Relaxed structures: Pd6SiSb2

In Pd6SiSb2, one Sb atom in 12 was replaced by As, Pb or Bi. All runs used one cell of 54 atoms, in which the atoms and the lattice relaxed.

Pd6SiSb2 (P31m), relaxed in r2SCAN:
{"group": "P31m", "cell": {"a": 6.939, "c": 3.55}, "sites": [["Pd", "3c", 0, 0.2451, 0.4992], ["Pd", "3c", 0, 0.6238, 0.0003], ["Sb", "2b", "1/3", "2/3", 0.5012], ["Si", "1a", 0, 0, 0.9991]]}

Pd6SiSb2 (P31m), relaxed in PBEsol:
{"group": "P31m", "cell": {"a": 6.96, "c": 3.441}, "sites": [["Pd", "3c", 0, 0.3765, 0.9998], ["Pd", "3c", 0, 0.7522, 0.5006], ["Sb", "2b", "1/3", "2/3", 0.4992], ["Si", "1a", 0, 0, 0.0007]]}

Pd6SiSb2 (P31m), relaxed in r2SCAN+rVV10:
{"group": "P31m", "cell": {"a": 6.931, "c": 3.509}, "sites": [["Pd", "3c", 0, 0.246, 0.4992], ["Pd", "3c", 0, 0.6228, 0.0003], ["Sb", "2b", "1/3", "2/3", 0.5011], ["Si", "1a", 0, 0, 0.9992]]}

As substituting for Sb in Pd6SiSb2 (P31m), 1 in 12, relaxed in r2SCAN:
{"group": "R3", "cell": {"a": 11.97, "c": 21.316}, "sites": [["As", "3a", 0, 0, 0.5834], ["Pd", "9b", 0.0801, 0.2047, 0.5002], ["Pd", "9b", 0.0807, 0.2054, 0.6666], ["Pd", "9b", 0.0818, 0.2073, 0.8337], ["Pd", "9b", 0.0822, 0.2075, 0.9998], ["Pd", "9b", 0.0829, 0.2093, 0.3328], ["Pd", "9b", 0.0839, 0.2102, 0.1672], ["Pd", "9b", 0.1619, 0.7475, 0.9166], ["Pd", "9b", 0.1625, 0.7482, 0.7501], ["Pd", "9b", 0.1632, 0.7478, 0.0822], ["Pd", "9b", 0.1633, 0.7492, 0.583], ["Pd", "9b", 0.1637, 0.7488, 0.4174], ["Pd", "9b", 0.1693, 0.7458, 0.25], ["Sb", "3a", 0, 0, 0.0839], ["Sb", "3a", 0, 0, 0.25], ["Sb", "3a", 0, 0, 0.4168], ["Sb", "3a", 0, 0, 0.7496], ["Sb", "3a", 0, 0, 0.9169], ["Sb", "9b", 0, 0.3333, 0.0835], ["Sb", "9b", 0.001, 0.3342, 0.2502], ["Si", "9b", 0.0031, 0.6669, 0.3328], ["Si", "9b", 0.0032, 0.6674, 0.167]]}

As substituting for Sb in Pd6SiSb2 (P31m), 1 in 12, relaxed in PBEsol:
{"group": "R3", "cell": {"a": 11.991, "c": 20.721}, "sites": [["As", "3a", 0, 0, 0.2501], ["Pd", "9b", 0.0799, 0.2044, 0.1671], ["Pd", "9b", 0.0806, 0.2056, 0.3331], ["Pd", "9b", 0.0811, 0.2067, 0.5002], ["Pd", "9b", 0.0814, 0.2071, 0.6665], ["Pd", "9b", 0.0825, 0.2088, 0.9994], ["Pd", "9b", 0.0834, 0.2098, 0.8339], ["Pd", "9b", 0.1641, 0.7489, 0.4168], ["Pd", "9b", 0.1642, 0.749, 0.5833], ["Pd", "9b", 0.1647, 0.7497, 0.2497], ["Pd", "9b", 0.1651, 0.7489, 0.7488], ["Pd", "9b", 0.1652, 0.7495, 0.0842], ["Pd", "9b", 0.1712, 0.7472, 0.9168], ["Sb", "3a", 0, 0, 0.0838], ["Sb", "3a", 0, 0, 0.4155], ["Sb", "3a", 0, 0, 0.5835], ["Sb", "3a", 0, 0, 0.7506], ["Sb", "3a", 0, 0, 0.9166], ["Sb", "9b", 0.0001, 0.3332, 0.4168], ["Sb", "9b", 0.0003, 0.3325, 0.2501], ["Si", "9b", 0.0029, 0.6671, 0.9994], ["Si", "9b", 0.0034, 0.6678, 0.8338]]}

As substituting for Sb in Pd6SiSb2 (P31m), 1 in 12, relaxed in r2SCAN+rVV10:
{"group": "R3", "cell": {"a": 11.953, "c": 21.088}, "sites": [["As", "3a", 0, 0, 0.2501], ["Pd", "9b", 0.0793, 0.2042, 0.1669], ["Pd", "9b", 0.08, 0.205, 0.3333], ["Pd", "9b", 0.081, 0.207, 0.5004], ["Pd", "9b", 0.0812, 0.207, 0.6665], ["Pd", "9b", 0.0822, 0.209, 0.9994], ["Pd", "9b", 0.083, 0.2097, 0.8339], ["Pd", "9b", 0.1628, 0.748, 0.5834], ["Pd", "9b", 0.1632, 0.7485, 0.4168], ["Pd", "9b", 0.1637, 0.7493, 0.2497], ["Pd", "9b", 0.1639, 0.7483, 0.7488], ["Pd", "9b", 0.1642, 0.749, 0.0842], ["Pd", "9b", 0.1699, 0.7462, 0.9167], ["Sb", "3a", 0, 0, 0.0834], ["Sb", "3a", 0, 0, 0.4163], ["Sb", "3a", 0, 0, 0.5835], ["Sb", "3a", 0, 0, 0.7506], ["Sb", "3a", 0, 0, 0.9167], ["Sb", "9b", 0, 0.3333, 0.4168], ["Sb", "9b", 0.0001, 0.3324, 0.2502], ["Si", "9b", 0.0031, 0.6669, 0.9994], ["Si", "9b", 0.0033, 0.6677, 0.8337]]}

As substituting for Sb in Pd6SiSb2 (P31m), 1 in 12, relaxed in HISS:
{"group": "R3", "cell": {"a": 12.086, "c": 20.387}, "sites": [["As", "3a", 0, 0, 0.5835], ["Pd", "9b", 0.0745, 0.2035, 0.8336], ["Pd", "9b", 0.0745, 0.204, 0.9999], ["Pd", "9b", 0.0747, 0.2023, 0.5001], ["Pd", "9b", 0.0751, 0.2027, 0.6666], ["Pd", "9b", 0.0766, 0.2059, 0.3328], ["Pd", "9b", 0.0771, 0.207, 0.1672], ["Pd", "9b", 0.163, 0.7482, 0.7501], ["Pd", "9b", 0.1632, 0.7487, 0.583], ["Pd", "9b", 0.1633, 0.7485, 0.9165], ["Pd", "9b", 0.1641, 0.7486, 0.4174], ["Pd", "9b", 0.1642, 0.7485, 0.082], ["Pd", "9b", 0.1689, 0.7467, 0.25], ["Sb", "3a", 0, 0, 0.0843], ["Sb", "3a", 0, 0, 0.2503], ["Sb", "3a", 0, 0, 0.4174], ["Sb", "3a", 0, 0, 0.7492], ["Sb", "3a", 0, 0, 0.9171], ["Sb", "9b", 0.0005, 0.3338, 0.4169], ["Sb", "9b", 0.0008, 0.3324, 0.5837], ["Si", "9b", 0.0031, 0.6673, 0.3327], ["Si", "9b", 0.0037, 0.6683, 0.1669]]}

As substituting for Sb in Pd6SiSb2 (P31m), 1 in 12, relaxed in HSE06:
{"group": "R3", "cell": {"a": 12.105, "c": 20.523}, "sites": [["As", "3a", 0, 0, 0.2502], ["Pd", "9b", 0.0769, 0.2044, 0.5002], ["Pd", "9b", 0.0769, 0.2033, 0.1669], ["Pd", "9b", 0.077, 0.2052, 0.6665], ["Pd", "9b", 0.0776, 0.2043, 0.3332], ["Pd", "9b", 0.0789, 0.2069, 0.9994], ["Pd", "9b", 0.0796, 0.2083, 0.834], ["Pd", "9b", 0.1633, 0.7483, 0.4169], ["Pd", "9b", 0.1636, 0.7488, 0.5832], ["Pd", "9b", 0.1637, 0.7489, 0.2497], ["Pd", "9b", 0.1645, 0.7489, 0.0841], ["Pd", "9b", 0.1646, 0.7487, 0.7487], ["Pd", "9b", 0.1695, 0.7469, 0.9168], ["Sb", "3a", 0, 0, 0.0841], ["Sb", "3a", 0, 0, 0.4154], ["Sb", "3a", 0, 0, 0.5836], ["Sb", "3a", 0, 0, 0.7509], ["Sb", "3a", 0, 0, 0.9168], ["Sb", "9b", 0.0001, 0.333, 0.4169], ["Sb", "9b", 0.0007, 0.3324, 0.2503], ["Si", "9b", 0.0029, 0.6673, 0.9994], ["Si", "9b", 0.0037, 0.6681, 0.8337]]}

Pb substituting for Sb in Pd6SiSb2 (P31m), 1 in 12, relaxed in r2SCAN:
{"group": "R3", "cell": {"a": 12.128, "c": 20.925}, "sites": [["Pb", "3a", 0, 0, 0.5832], ["Pd", "9b", 0.0809, 0.2064, 0.1668], ["Pd", "9b", 0.0816, 0.2059, 0.8325], ["Pd", "9b", 0.0819, 0.2042, 0.3339], ["Pd", "9b", 0.0823, 0.2085, 0.0006], ["Pd", "9b", 0.0851, 0.2151, 0.667], ["Pd", "9b", 0.0868, 0.216, 0.4994], ["Pd", "9b", 0.157, 0.7482, 0.2504], ["Pd", "9b", 0.1636, 0.7472, 0.4139], ["Pd", "9b", 0.164, 0.749, 0.0849], ["Pd", "9b", 0.1644, 0.7477, 0.7511], ["Pd", "9b", 0.1655, 0.7476, 0.5838], ["Pd", "9b", 0.1663, 0.7514, 0.9156], ["Sb", "3a", 0, 0, 0.0838], ["Sb", "3a", 0, 0, 0.2501], ["Sb", "3a", 0, 0, 0.4199], ["Sb", "3a", 0, 0, 0.7466], ["Sb", "3a", 0, 0, 0.9167], ["Sb", "9b", 0.0003, 0.3335, 0.4167], ["Sb", "9b", 0.0019, 0.3344, 0.2501], ["Si", "9b", 0.0009, 0.6632, 0.6668], ["Si", "9b", 0.0034, 0.6668, 0.4998]]}

Pb substituting for Sb in Pd6SiSb2 (P31m), 1 in 12, relaxed in PBEsol:
{"group": "R3", "cell": {"a": 12.098, "c": 20.524}, "sites": [["Pb", "3a", 0, 0, 0.25], ["Pd", "9b", 0.0809, 0.2064, 0.8334], ["Pd", "9b", 0.0815, 0.2049, 0.0007], ["Pd", "9b", 0.0816, 0.2066, 0.4994], ["Pd", "9b", 0.0821, 0.2081, 0.6669], ["Pd", "9b", 0.0847, 0.2138, 0.3339], ["Pd", "9b", 0.0857, 0.2142, 0.1658], ["Pd", "9b", 0.1595, 0.7493, 0.917], ["Pd", "9b", 0.1655, 0.7484, 0.0811], ["Pd", "9b", 0.1658, 0.75, 0.7511], ["Pd", "9b", 0.1662, 0.7487, 0.4176], ["Pd", "9b", 0.1672, 0.7491, 0.2502], ["Pd", "9b", 0.1673, 0.7513, 0.5826], ["Sb", "3a", 0, 0, 0.0859], ["Sb", "3a", 0, 0, 0.4142], ["Sb", "3a", 0, 0, 0.583], ["Sb", "3a", 0, 0, 0.7501], ["Sb", "3a", 0, 0, 0.917], ["Sb", "9b", 0, 0.3332, 0.4167], ["Sb", "9b", 0.0017, 0.334, 0.9167], ["Si", "9b", 0.0011, 0.6642, 0.3335], ["Si", "9b", 0.0026, 0.6668, 0.1664]]}

Pb substituting for Sb in Pd6SiSb2 (P31m), 1 in 12, relaxed in r2SCAN+rVV10:
{"group": "R3", "cell": {"a": 12.097, "c": 20.744}, "sites": [["Pb", "3a", 0, 0, 0.2499], ["Pd", "9b", 0.0804, 0.2062, 0.8334], ["Pd", "9b", 0.081, 0.2058, 0.4993], ["Pd", "9b", 0.0811, 0.2042, 0.0006], ["Pd", "9b", 0.0817, 0.2082, 0.6672], ["Pd", "9b", 0.0843, 0.2141, 0.3337], ["Pd", "9b", 0.0858, 0.2149, 0.1661], ["Pd", "9b", 0.1582, 0.7487, 0.917], ["Pd", "9b", 0.1644, 0.7477, 0.0807], ["Pd", "9b", 0.1647, 0.7493, 0.7514], ["Pd", "9b", 0.165, 0.7481, 0.4177], ["Pd", "9b", 0.1661, 0.7482, 0.2505], ["Pd", "9b", 0.1666, 0.7513, 0.5823], ["Sb", "3a", 0, 0, 0.0864], ["Sb", "3a", 0, 0, 0.4135], ["Sb", "3a", 0, 0, 0.5834], ["Sb", "3a", 0, 0, 0.7503], ["Sb", "3a", 0, 0, 0.9167], ["Sb", "9b", 0.0003, 0.3335, 0.0834], ["Sb", "9b", 0.0017, 0.3341, 0.9168], ["Si", "9b", 0.0008, 0.6635, 0.3334], ["Si", "9b", 0.0032, 0.6669, 0.1664]]}

Pb substituting for Sb in Pd6SiSb2 (P31m), 1 in 12, relaxed in HISS:
{"group": "R3", "cell": {"a": 12.126, "c": 20.443}, "sites": [["Pb", "3a", 0, 0, 0.5835], ["Pd", "9b", 0.0747, 0.2035, 0.1668], ["Pd", "9b", 0.0749, 0.2018, 0.334], ["Pd", "9b", 0.0754, 0.2034, 0.8328], ["Pd", "9b", 0.076, 0.205, 0.0003], ["Pd", "9b", 0.079, 0.2117, 0.6672], ["Pd", "9b", 0.0798, 0.2118, 0.4991], ["Pd", "9b", 0.1586, 0.7491, 0.2502], ["Pd", "9b", 0.1641, 0.7475, 0.4143], ["Pd", "9b", 0.1642, 0.749, 0.0843], ["Pd", "9b", 0.1645, 0.7476, 0.751], ["Pd", "9b", 0.1656, 0.7506, 0.916], ["Pd", "9b", 0.1657, 0.7482, 0.5834], ["Sb", "3a", 0, 0, 0.084], ["Sb", "3a", 0, 0, 0.2504], ["Sb", "3a", 0, 0, 0.4192], ["Sb", "3a", 0, 0, 0.7474], ["Sb", "3a", 0, 0, 0.9166], ["Sb", "9b", 0.0003, 0.3336, 0.7502], ["Sb", "9b", 0.0012, 0.3338, 0.2503], ["Si", "9b", 0.0013, 0.6646, 0.6667], ["Si", "9b", 0.0031, 0.6674, 0.4997]]}

Pb substituting for Sb in Pd6SiSb2 (P31m), 1 in 12, relaxed in HSE06:
{"group": "R3", "cell": {"a": 12.152, "c": 20.55}, "sites": [["Pb", "3a", 0, 0, 0.5834], ["Pd", "9b", 0.0768, 0.2045, 0.1668], ["Pd", "9b", 0.0772, 0.2028, 0.334], ["Pd", "9b", 0.0776, 0.2044, 0.8328], ["Pd", "9b", 0.0783, 0.2061, 0.0003], ["Pd", "9b", 0.081, 0.2127, 0.6672], ["Pd", "9b", 0.082, 0.2129, 0.4991], ["Pd", "9b", 0.1585, 0.749, 0.2502], ["Pd", "9b", 0.1644, 0.7476, 0.4143], ["Pd", "9b", 0.1645, 0.7492, 0.0844], ["Pd", "9b", 0.1649, 0.7478, 0.7511], ["Pd", "9b", 0.1661, 0.7509, 0.916], ["Pd", "9b", 0.1662, 0.7485, 0.5835], ["Sb", "3a", 0, 0, 0.0839], ["Sb", "3a", 0, 0, 0.2503], ["Sb", "3a", 0, 0, 0.4193], ["Sb", "3a", 0, 0, 0.7474], ["Sb", "3a", 0, 0, 0.9165], ["Sb", "9b", 0.0002, 0.3335, 0.7502], ["Sb", "9b", 0.0015, 0.3339, 0.2502], ["Si", "9b", 0.0014, 0.6644, 0.6667], ["Si", "9b", 0.0032, 0.6672, 0.4997]]}

Bi substituting for Sb in Pd6SiSb2 (P31m), 1 in 12, relaxed in r2SCAN:
{"group": "R3", "cell": {"a": 12.106, "c": 21.087}, "sites": [["Bi", "3a", 0, 0, 0.2504], ["Pd", "9b", 0.0813, 0.2067, 0.8337], ["Pd", "9b", 0.0817, 0.2054, 0.4985], ["Pd", "9b", 0.082, 0.2029, 0.0006], ["Pd", "9b", 0.0821, 0.209, 0.6672], ["Pd", "9b", 0.0869, 0.2174, 0.3343], ["Pd", "9b", 0.0887, 0.2179, 0.1658], ["Pd", "9b", 0.1547, 0.7472, 0.9175], ["Pd", "9b", 0.1631, 0.7473, 0.0798], ["Pd", "9b", 0.1638, 0.7491, 0.7519], ["Pd", "9b", 0.164, 0.7469, 0.418], ["Pd", "9b", 0.1651, 0.7466, 0.2505], ["Pd", "9b", 0.1669, 0.7524, 0.5818], ["Sb", "3a", 0, 0, 0.0867], ["Sb", "3a", 0, 0, 0.4132], ["Sb", "3a", 0, 0, 0.5834], ["Sb", "3a", 0, 0, 0.7504], ["Sb", "3a", 0, 0, 0.9163], ["Sb", "9b", 0.0001, 0.3333, 0.4168], ["Sb", "9b", 0.0026, 0.3355, 0.9168], ["Si", "9b", 0.0004, 0.6711, 0.4996], ["Si", "9b", 0.001, 0.6613, 0.3336]]}

Bi substituting for Sb in Pd6SiSb2 (P31m), 1 in 12, relaxed in PBEsol:
{"group": "R3", "cell": {"a": 12.081, "c": 20.666}, "sites": [["Bi", "3a", 0, 0, 0.5835], ["Pd", "9b", 0.081, 0.2064, 0.167], ["Pd", "9b", 0.0815, 0.2059, 0.8321], ["Pd", "9b", 0.0815, 0.2035, 0.3341], ["Pd", "9b", 0.0817, 0.2084, 0.0003], ["Pd", "9b", 0.0863, 0.2163, 0.6678], ["Pd", "9b", 0.0876, 0.2167, 0.4989], ["Pd", "9b", 0.1566, 0.748, 0.2507], ["Pd", "9b", 0.165, 0.7482, 0.4135], ["Pd", "9b", 0.1654, 0.7499, 0.085], ["Pd", "9b", 0.1659, 0.7479, 0.7512], ["Pd", "9b", 0.1668, 0.7481, 0.5837], ["Pd", "9b", 0.168, 0.7525, 0.9155], ["Sb", "3a", 0, 0, 0.0835], ["Sb", "3a", 0, 0, 0.2499], ["Sb", "3a", 0, 0, 0.4197], ["Sb", "3a", 0, 0, 0.7472], ["Sb", "3a", 0, 0, 0.9165], ["Sb", "9b", 0.0002, 0.3335, 0.7501], ["Sb", "9b", 0.0025, 0.3351, 0.2501], ["Si", "9b", 0.0004, 0.6708, 0.8329], ["Si", "9b", 0.0013, 0.6621, 0.667]]}

Bi substituting for Sb in Pd6SiSb2 (P31m), 1 in 12, relaxed in r2SCAN+rVV10:
{"group": "R3", "cell": {"a": 12.071, "c": 20.921}, "sites": [["Bi", "3a", 0, 0, 0.5837], ["Pd", "9b", 0.0807, 0.2064, 0.167], ["Pd", "9b", 0.081, 0.2052, 0.832], ["Pd", "9b", 0.0812, 0.2031, 0.334], ["Pd", "9b", 0.0815, 0.2085, 0.0004], ["Pd", "9b", 0.086, 0.2165, 0.6677], ["Pd", "9b", 0.0875, 0.2169, 0.4991], ["Pd", "9b", 0.1557, 0.7476, 0.2508], ["Pd", "9b", 0.1639, 0.7476, 0.4134], ["Pd", "9b", 0.1644, 0.7493, 0.085], ["Pd", "9b", 0.1646, 0.7473, 0.7513], ["Pd", "9b", 0.1657, 0.7472, 0.5838], ["Pd", "9b", 0.1671, 0.7523, 0.9153], ["Sb", "3a", 0, 0, 0.0837], ["Sb", "3a", 0, 0, 0.2498], ["Sb", "3a", 0, 0, 0.4198], ["Sb", "3a", 0, 0, 0.7468], ["Sb", "3a", 0, 0, 0.9167], ["Sb", "9b", 0.0001, 0.3334, 0.7502], ["Sb", "9b", 0.0024, 0.3352, 0.2501], ["Si", "9b", 0.0003, 0.6709, 0.8329], ["Si", "9b", 0.0011, 0.6618, 0.6669]]}

Bi substituting for Sb in Pd6SiSb2 (P31m), 1 in 12, relaxed in HISS:
{"group": "R3", "cell": {"a": 12.135, "c": 20.488}, "sites": [["Bi", "3a", 0, 0, 0.2503], ["Pd", "9b", 0.0745, 0.2037, 0.8337], ["Pd", "9b", 0.0745, 0.2007, 0.0007], ["Pd", "9b", 0.0756, 0.203, 0.4989], ["Pd", "9b", 0.0763, 0.2058, 0.6669], ["Pd", "9b", 0.0806, 0.2144, 0.3345], ["Pd", "9b", 0.0818, 0.2151, 0.1654], ["Pd", "9b", 0.1563, 0.748, 0.9171], ["Pd", "9b", 0.1638, 0.7486, 0.7515], ["Pd", "9b", 0.164, 0.7474, 0.08], ["Pd", "9b", 0.1641, 0.7466, 0.4181], ["Pd", "9b", 0.1657, 0.7474, 0.2503], ["Pd", "9b", 0.166, 0.751, 0.5823], ["Sb", "3a", 0, 0, 0.0862], ["Sb", "3a", 0, 0, 0.4139], ["Sb", "3a", 0, 0, 0.5833], ["Sb", "3a", 0, 0, 0.7505], ["Sb", "3a", 0, 0, 0.9167], ["Sb", "9b", 0.0009, 0.3342, 0.4168], ["Sb", "9b", 0.0015, 0.3342, 0.917], ["Si", "9b", 0.0018, 0.6628, 0.3335], ["Si", "9b", 0.0049, 0.6673, 0.1662]]}

Bi substituting for Sb in Pd6SiSb2 (P31m), 1 in 12, relaxed in HSE06:
{"group": "R3", "cell": {"a": 12.155, "c": 20.62}, "sites": [["Bi", "3a", 0, 0, 0.5836], ["Pd", "9b", 0.0767, 0.2047, 0.167], ["Pd", "9b", 0.077, 0.2012, 0.3341], ["Pd", "9b", 0.0779, 0.2037, 0.8321], ["Pd", "9b", 0.0786, 0.2072, 0.0003], ["Pd", "9b", 0.0828, 0.2154, 0.6678], ["Pd", "9b", 0.0843, 0.2163, 0.4988], ["Pd", "9b", 0.1559, 0.7478, 0.2506], ["Pd", "9b", 0.1642, 0.7477, 0.4131], ["Pd", "9b", 0.1643, 0.749, 0.0851], ["Pd", "9b", 0.1644, 0.7468, 0.7514], ["Pd", "9b", 0.1661, 0.7475, 0.5838], ["Pd", "9b", 0.1667, 0.7516, 0.9154], ["Sb", "3a", 0, 0, 0.0837], ["Sb", "3a", 0, 0, 0.2499], ["Sb", "3a", 0, 0, 0.4199], ["Sb", "3a", 0, 0, 0.747], ["Sb", "3a", 0, 0, 0.9168], ["Sb", "9b", 0.0007, 0.3339, 0.7502], ["Sb", "9b", 0.002, 0.3346, 0.2503], ["Si", "9b", 0.0015, 0.6621, 0.6669], ["Si", "9b", 0.005, 0.6671, 0.4996]]}
